Relaxed structures: TiSi

Films of TiSi with (010) faces were cut to different thicknesses. Each has the bulk's composition, and bare surfaces. The in-plane lattice was held at the bulk's, and all atoms relaxed.

The (010) surface of TiSi (Cmmm), 12.5 Å film, relaxed in PBE (VASP):
12
Lattice="3.6417 0 0 0 3.8014 0 0 0 23.4542" pbc="T T F"
Ti 1.821 0 6.408
Si 0 1.901 6.531
Ti 0 0 8.505
Si 1.821 1.901 8.5
Ti 1.821 0 10.64
Si 0 1.901 10.711
Si 1.821 1.901 12.743
Ti 0 0 12.815
Ti 1.821 0 14.95
Si 0 1.901 14.954
Si 1.821 1.901 16.923
Ti 0 0 17.047
